Relaxed structures: GaN

The outermost plane of Ga on both faces of a (10-10) film of GaN was replaced by B, Al or In. The film has 12 atoms in its cell. They relaxed, at the in-plane lattice that an earlier step gave it.

A (10-10) film of GaN, about 8 Å thick, with B for the outermost Ga, relaxed in PBEsol (VASP):
12
Lattice="3.1815 0 0 0 5.1836 0 0 0 19.39" pbc="T T F"
N 1.591 3.607 6.857
B 1.591 4.991 6.986
N 0 0.576 7.269
Ga 0 2.636 7.364
Ga 0 5.115 9.231
N 0 3.161 9.296
N 1.591 0.57 10.094
Ga 1.591 2.524 10.159
Ga 1.591 0.044 12.026
N 1.591 3.167 12.121
B 0 2.4 12.404
N 0 1.015 12.533
